CaZrO3 (R-3)

This crystal was derived from CaTiO3 (Pm-3m) by replacing Ti by Sn, then replacing Sn by Zr, then relaxing it anew from a structure of space group R-3.

How was it computed?
VASP relaxed the cell in PBE, with PBE PAW potentials (O, Ca_sv, Zr_sv), a 520 eV cutoff, Gaussian smearing of 0.02 eV. That geometry also served for the hybrid HSE06@PBE (GPAW) and r2SCAN (VASP). A copy was also relaxed with the machine-learned potential MACE-MPA-0+D3(BJ).

Computing times, on virtual CPUs of a shared server
Method | k-points | One run
PBE (VASP) | 6×6×6 | not given
r2SCAN (VASP) | 6×6×6 | not given
HSE06@PBE (GPAW) | 3×3×3 | 2.8 min on 4 CPUs
MACE-MPA-0+D3(BJ) | n/a | under 1 s on 1 CPU
One run is the wall time to compute the 10-atom cell from scratch, at fixed geometry with those k-points, plus any analysis of its bands, orbitals and charges, which differs between methods.

What does the calculation predict?
Property | Method and value
Band gap (eV) | PBE gives 4.79, HSE06@PBE gives 6.76, r2SCAN gives 5.33
Formation energy (eV/atom) | PBE gives −3.323, MACE-MPA-0+D3(BJ) gives −3.483
Volume per atom (Å³) | PBE gives 13.97, MACE-MPA-0+D3(BJ) gives 13.88
Bulk modulus (GPa) | MACE-MPA-0+D3(BJ) gives 121
Harmonic-mean electron mass (m_e) | PBE gives 1.921

In PBE the gap is nearly direct; the valence edge is mainly O p; the conduction edge is mainly Zr d.

What has been measured?
A sample of this composition has been made, with a cell that fits Pnma (quoted by Alay-e-Abbas et al., 2017).

What is known of its stability?
At 0 K, MACE-MPA-0+D3(BJ) finds no imaginary vibration in a supercell of 80 atoms.

Where are the atoms?
{"space_group": "R-3 (No. 148, hexagonal axes)", "abc_angstrom": [5.612, 5.612, 15.363], "angles": [90, 90, 120], "sites": [["O", "18f", 0.3539, 0.0568, 0.0899], ["Ca", "6c", 0, 0, 0.3614], ["Zr", "6c", 0, 0, 0.149]]}

Ca has 6 O at 2.34 to 2.46 Å; Zr has 6 O at 2.06 to 2.21 Å.